Relaxed structures: RbScSe2O6

In RbScSe2O6, one O atom in 24 (4-fold site) was replaced by F, S or Cl. All runs used one cell of 40 atoms, in which the atoms and the lattice relaxed.

RbScSe2O6 (P63mc), relaxed in HSE06:
{"group": "P6_3mc", "cell": {"a": 5.609, "c": 12.686}, "sites": [["O", "6c", 0.0195, 0.5098, 0.7151], ["O", "6c", 0.1555, 0.311, 0.4055], ["Rb", "2b", "1/3", "2/3", 0.0039], ["Sc", "2b", "1/3", "2/3", 0.31], ["Se", "2a", 0, 0, 0.3443], ["Se", "2b", "1/3", "2/3", 0.6592]]}

RbScSe2O6 (P63mc), relaxed in PBEsol:
{"group": "P6_3mc", "cell": {"a": 5.616, "c": 12.132}, "sites": [["O", "6c", 0.0167, 0.5083, 0.2877], ["O", "6c", 0.1568, 0.3136, 0.5888], ["Rb", "2b", "1/3", "2/3", 0.9998], ["Sc", "2b", "1/3", "2/3", 0.6893], ["Se", "2a", 0, 0, 0.1545], ["Se", "2b", "1/3", "2/3", 0.3478]]}

RbScSe2O6 (P63mc), relaxed in r2SCAN:
{"group": "P6_3mc", "cell": {"a": 5.621, "c": 12.26}, "sites": [["O", "6c", 0.0191, 0.5096, 0.287], ["O", "6c", 0.1559, 0.3117, 0.5904], ["Rb", "2b", "1/3", "2/3", 0.9988], ["Sc", "2b", "1/3", "2/3", 0.6896], ["Se", "2a", 0, 0, 0.1546], ["Se", "2b", "1/3", "2/3", 0.3462]]}

F substituting for O (4-fold site) in RbScSe2O6 (P63mc), 1 in 24, spin-polarized, relaxed in HSE06:
40
Lattice="5.6355 -0.0095 0.0436 -2.826 4.8757 -0.0436 0.1864 -0.1076 25.3375" pbc="T T T"
Se 2.683 1.695 2.094
O 1.261 2.516 2.475
O 2.539 0.252 2.952
O 3.861 2.541 2.952
Sc -0.099 3.301 3.953
Se 5.494 0.072 4.074
O 0.056 1.474 4.958
O 1.561 4.081 4.958
F -1.072 3.863 5.564
Rb 2.87 1.587 6.372
Se 0.193 3.133 8.373
O -1.171 2.395 9.029
O 0.15 4.683 9.029
O 1.47 2.396 9.188
Sc 3.008 1.507 10.298
Se -2.616 4.755 10.677
O 1.509 0.634 11.513
O 4.518 0.636 11.502
O 3.015 3.242 11.513
Rb 0.19 3.135 12.686
Se 2.994 1.516 14.71
O 2.994 -0.008 15.424
O 1.671 2.28 15.415
O 4.314 2.277 15.424
Sc 0.16 3.152 16.579
Se -2.663 4.782 16.987
O 0.154 1.422 17.8
O -1.358 4.028 17.773
O 1.655 4.022 17.8
Rb 2.958 1.536 19.025
Se 0.114 3.178 20.989
O -1.213 2.421 21.694
O 1.43 2.418 21.712
O 0.107 4.706 21.694
Sc 2.917 1.56 22.916
Se 5.732 -0.065 23.38
O 1.401 0.703 24.12
O 4.415 0.695 24.141
O 2.901 3.301 24.12
Rb 0.07 3.203 25.29

F substituting for O (4-fold site) in RbScSe2O6 (P63mc), 1 in 24, spin-polarized, relaxed in PBEsol:
40
Lattice="5.6335 -0.0061 0.0546 -2.822 4.8757 -0.0546 0.2454 -0.1417 24.2257" pbc="T T T"
Se 2.69 1.693 1.931
O 1.249 2.525 2.304
O 2.527 0.242 2.82
O 3.865 2.56 2.82
Sc -0.078 3.291 3.784
Se 5.534 0.051 3.9
O 0.084 1.471 4.79
O 1.58 4.062 4.79
F -1.051 3.853 5.403
Rb 2.887 1.58 6.052
Se 0.216 3.121 7.936
O -1.197 2.395 8.557
O 0.138 4.709 8.557
O 1.457 2.405 8.868
Sc 3.04 1.491 9.869
Se -2.553 4.72 10.222
O 1.572 0.606 11.105
O 4.548 0.62 11.057
O 3.073 3.205 11.105
Rb 0.245 3.105 12.09
Se 3.036 1.494 13.98
O 3.03 -0.041 14.723
O 1.694 2.269 14.691
O 4.362 2.266 14.723
Sc 0.201 3.13 15.855
Se -2.619 4.758 16.244
O 0.194 1.414 17.085
O -1.304 3.999 17.058
O 1.684 3.994 17.085
Rb 3 1.515 18.15
Se 0.167 3.15 19.964
O -1.177 2.387 20.685
O 1.491 2.385 20.719
O 0.156 4.695 20.685
Sc 2.966 1.534 21.913
Se 5.782 -0.092 22.373
O 1.462 0.682 23.125
O 4.451 0.677 23.147
O 2.952 3.262 23.125
Rb 0.117 3.179 24.12

F substituting for O (4-fold site) in RbScSe2O6 (P63mc), 1 in 24, spin-polarized, relaxed in r2SCAN:
40
Lattice="5.6446 -0.009 0.0573 -2.8301 4.8839 -0.0573 0.2554 -0.1475 24.4288" pbc="T T T"
Se 2.7 1.691 1.946
O 1.274 2.515 2.345
O 2.556 0.242 2.82
O 3.883 2.54 2.82
Sc -0.087 3.3 3.802
Se 5.513 0.067 3.932
O 0.072 1.472 4.818
O 1.576 4.076 4.818
F -1.07 3.868 5.413
Rb 2.885 1.584 6.113
Se 0.231 3.117 8.008
O -1.164 2.39 8.642
O 0.163 4.688 8.642
O 1.477 2.397 8.908
Sc 3.054 1.487 9.944
Se -2.565 4.731 10.297
O 4.567 0.613 11.14
O 1.565 0.604 11.169
O 3.074 3.217 11.169
Rb 0.242 3.11 12.2
Se 3.049 1.49 14.119
O 1.715 2.26 14.826
O 3.043 -0.035 14.857
O 4.367 2.257 14.857
Sc 0.208 3.13 15.987
Se -2.618 4.762 16.378
O 0.202 1.402 17.213
O -1.31 4.006 17.184
O 1.701 3.999 17.213
Rb 3.012 1.511 18.321
Se 0.172 3.151 20.163
O -1.162 2.393 20.881
O 1.489 2.39 20.91
O 0.161 4.685 20.881
Sc 2.975 1.532 22.108
Se 5.796 -0.096 22.575
O 1.458 0.677 23.316
O 4.471 0.669 23.34
O 2.957 3.273 23.316
Rb 0.114 3.184 24.354

S substituting for O (4-fold site) in RbScSe2O6 (P63mc), 1 in 24, relaxed in HSE06:
40
Lattice="5.6584 -0.024 0.0981 -2.85 4.8883 -0.0981 0.422 -0.2436 26.1286" pbc="T T T"
Se 2.61 1.736 1.855
O 1.225 2.535 2.401
O 2.521 0.243 2.618
O 3.859 2.559 2.618
Sc -0.189 3.352 3.636
Se 5.466 0.087 4.396
O -0.329 1.703 4.854
O 1.169 4.298 4.854
S -1.706 4.228 5.684
Rb 3.353 1.307 7.02
Se 0.488 2.961 8.928
O -0.851 2.209 9.613
O 0.47 4.497 9.613
O 1.799 2.204 9.661
Sc 3.284 1.347 10.894
Se -2.403 4.63 11.181
O 1.748 0.501 12.067
O 4.78 0.483 12.121
O 3.248 3.1 12.067
Rb 0.402 3.011 13.276
Se 3.196 1.398 15.304
O 3.187 -0.123 16.026
O 1.855 2.172 15.967
O 4.508 2.166 16.026
Sc 0.334 3.05 17.144
Se -2.499 4.685 17.498
O -1.202 3.937 18.304
O 0.331 1.32 18.352
O 1.831 3.917 18.352
Rb 3.139 1.431 19.664
Se 0.295 3.073 21.569
O -1.045 2.32 22.257
O 1.608 2.314 22.301
O 0.276 4.609 22.257
Sc 3.094 1.457 23.54
Se 5.915 -0.172 24.023
O 1.557 0.612 24.714
O 3.057 3.21 24.714
O 4.59 0.593 24.766
Rb 0.208 3.123 25.917

S substituting for O (4-fold site) in RbScSe2O6 (P63mc), 1 in 24, relaxed in PBEsol:
40
Lattice="5.6621 -0.0205 0.0879 -2.8487 4.8933 -0.0879 0.3949 -0.228 25.0704" pbc="T T T"
Se 2.625 1.733 1.687
O 1.216 2.547 2.221
O 2.513 0.231 2.477
O 3.87 2.581 2.477
Sc -0.165 3.344 3.48
Se 5.51 0.067 4.197
O -0.288 1.695 4.694
O 1.202 4.275 4.694
S -1.652 4.202 5.515
Rb 3.322 1.33 6.71
Se 0.459 2.983 8.52
O -0.893 2.221 9.22
O 0.443 4.535 9.22
O 1.784 2.218 9.27
Sc 3.262 1.365 10.488
Se -2.423 4.648 10.773
O 1.739 0.52 11.668
O 4.75 0.506 11.713
O 3.232 3.106 11.668
Rb 0.388 3.025 12.724
Se 3.185 1.409 14.616
O 3.18 -0.13 15.349
O 1.835 2.189 15.308
O 4.517 2.184 15.349
Sc 0.324 3.062 16.474
Se -2.513 4.7 16.817
O -1.201 3.942 17.637
O 0.318 1.341 17.684
O 1.811 3.927 17.684
Rb 3.126 1.444 18.826
Se 0.26 3.098 20.6
O -1.089 2.335 21.311
O 1.593 2.329 21.337
O 0.247 4.649 21.311
Sc 3.059 1.483 22.575
Se 5.881 -0.147 23.035
O 1.533 0.641 23.752
O 4.546 0.624 23.804
O 3.024 3.225 23.752
Rb 0.171 3.15 24.809

S substituting for O (4-fold site) in RbScSe2O6 (P63mc), 1 in 24, relaxed in r2SCAN:
40
Lattice="5.6679 -0.0216 0.0985 -2.8527 4.8977 -0.0985 0.4384 -0.2531 25.3207" pbc="T T T"
Se 2.622 1.737 1.713
O 1.23 2.541 2.271
O 2.53 0.238 2.488
O 3.874 2.566 2.488
Sc -0.182 3.356 3.503
Se 5.491 0.08 4.248
O -0.313 1.701 4.717
O 1.185 4.297 4.717
S -1.694 4.229 5.554
Rb 3.363 1.309 6.821
Se 0.493 2.966 8.619
O -0.852 2.212 9.316
O 0.473 4.508 9.316
O 1.806 2.208 9.374
Sc 3.295 1.349 10.594
Se -2.397 4.635 10.869
O 1.761 0.5 11.769
O 4.791 0.485 11.819
O 3.262 3.101 11.769
Rb 0.413 3.012 12.856
Se 3.217 1.393 14.781
O 3.208 -0.133 15.517
O 1.872 2.17 15.461
O 4.535 2.164 15.517
Sc 0.351 3.048 16.63
Se -2.488 4.687 16.972
O 0.345 1.318 17.839
O -1.185 3.935 17.789
O 1.846 3.918 17.839
Rb 3.158 1.428 19.028
Se 0.302 3.076 20.826
O -1.043 2.321 21.528
O 0.283 4.619 21.528
O 1.62 2.316 21.575
Sc 3.105 1.458 22.806
Se 5.933 -0.175 23.279
O 1.57 0.612 23.982
O 4.601 0.594 24.031
O 3.071 3.211 23.982
Rb 0.215 3.127 25.067

Cl substituting for O (4-fold site) in RbScSe2O6 (P63mc), 1 in 24, spin-polarized, relaxed in HSE06:
40
Lattice="5.625 0.0002 0.1955 -2.8123 4.8715 -0.1955 0.8407 -0.4854 26.376" pbc="T T T"
Se 2.326 1.905 1.901
O 0.887 2.736 2.227
O 2.157 0.46 2.75
O 3.493 2.774 2.75
Sc -0.472 3.52 3.658
Se 5.153 0.273 3.937
O -0.385 1.713 4.599
O 1.137 4.348 4.599
Cl -1.558 4.147 6.002
Rb 3.873 1.012 7.224
Se 0.989 2.677 9.077
O -0.355 1.927 9.751
O 2.285 1.929 9.843
O 0.966 4.216 9.751
Sc 3.734 1.092 11.107
Se -1.906 4.348 11.276
O 2.189 0.248 12.276
O 3.692 2.852 12.276
O 5.195 0.248 12.381
Rb 0.836 2.765 13.42
Se 3.577 1.182 15.53
O -0.752 1.96 16.073
O 0.739 4.543 16.073
O 2.231 1.96 16.173
Sc 0.7 2.844 17.304
Se -2.126 4.476 17.604
O -0.845 3.736 18.44
O 0.659 1.132 18.543
O 2.162 3.735 18.543
Rb 3.43 1.267 19.876
Se 0.558 2.926 21.718
O 1.854 2.178 22.489
O 3.345 -0.405 22.589
O 4.836 2.177 22.589
Sc 3.305 1.34 23.753
Se 6.104 -0.276 24.312
O 1.76 0.496 24.923
O 3.263 3.099 24.923
O 4.767 0.495 25.024
Rb 0.405 3.014 26.051

Cl substituting for O (4-fold site) in RbScSe2O6 (P63mc), 1 in 24, spin-polarized, relaxed in PBEsol:
40
Lattice="5.6226 0.0044 0.1885 -2.8075 4.8716 -0.1885 0.8439 -0.4873 25.3497" pbc="T T T"
Se 2.354 1.892 1.745
O 0.895 2.734 2.064
O 2.167 0.433 2.615
O 3.524 2.783 2.615
Sc -0.423 3.495 3.516
Se 5.228 0.232 3.754
O -0.317 1.687 4.443
O 1.195 4.307 4.443
Cl -1.511 4.123 5.832
Rb 3.834 1.037 6.936
Se 0.96 2.696 8.671
O -0.401 1.939 9.355
O 0.935 4.253 9.355
O 2.263 1.944 9.466
Sc 3.708 1.11 10.71
Se -1.921 4.359 10.872
O 2.181 0.267 11.887
O 3.675 2.854 11.887
O 5.161 0.271 11.982
Rb 0.827 2.773 12.886
Se 3.578 1.185 14.85
O -0.733 1.966 15.416
O 0.746 4.528 15.416
O 2.22 1.969 15.516
Sc 0.703 2.845 16.645
Se -2.122 4.476 16.933
O -0.828 3.729 17.787
O 0.66 1.146 17.887
O 2.153 3.732 17.887
Rb 3.434 1.268 19.071
Se 0.557 2.929 20.782
O 1.868 2.172 21.564
O 3.342 -0.387 21.666
O 4.821 2.175 21.666
Sc 3.302 1.344 22.828
Se 6.1 -0.271 23.367
O 1.771 0.505 24.003
O 3.263 3.09 24.003
O 4.753 0.506 24.102
Rb 0.404 3.018 24.99

Cl substituting for O (4-fold site) in RbScSe2O6 (P63mc), 1 in 24, spin-polarized, relaxed in r2SCAN:
40
Lattice="5.631 0.0034 0.1983 -2.8125 4.8783 -0.1983 0.8829 -0.5097 25.5543" pbc="T T T"
Se 2.357 1.893 1.755
O 0.913 2.727 2.098
O 2.192 0.438 2.614
O 3.535 2.764 2.614
Sc -0.443 3.51 3.528
Se 5.189 0.258 3.769
O -0.336 1.691 4.456
O 1.186 4.327 4.456
Cl -1.522 4.133 5.872
Rb 3.891 1.008 7.025
Se 0.994 2.681 8.754
O -0.358 1.93 9.439
O 0.968 4.227 9.439
O 2.289 1.933 9.543
Sc 3.741 1.095 10.796
Se -1.9 4.351 10.949
O 2.199 0.249 11.967
O 3.703 2.853 11.967
O 5.201 0.252 12.07
Rb 0.849 2.764 12.992
Se 3.607 1.172 14.99
O -0.725 1.951 15.547
O 0.767 4.534 15.547
O 2.255 1.953 15.646
Sc 0.727 2.835 16.773
Se -2.101 4.468 17.062
O -0.815 3.725 17.911
O 0.684 1.124 18.014
O 2.187 3.727 18.014
Rb 3.463 1.255 19.237
Se 0.59 2.914 20.973
O 1.889 2.164 21.761
O 3.377 -0.418 21.861
O 4.868 2.166 21.861
Sc 3.339 1.327 23.021
Se 6.142 -0.292 23.574
O 1.796 0.483 24.194
O 3.298 3.085 24.194
O 4.799 0.484 24.293
Rb 0.432 3.005 25.207
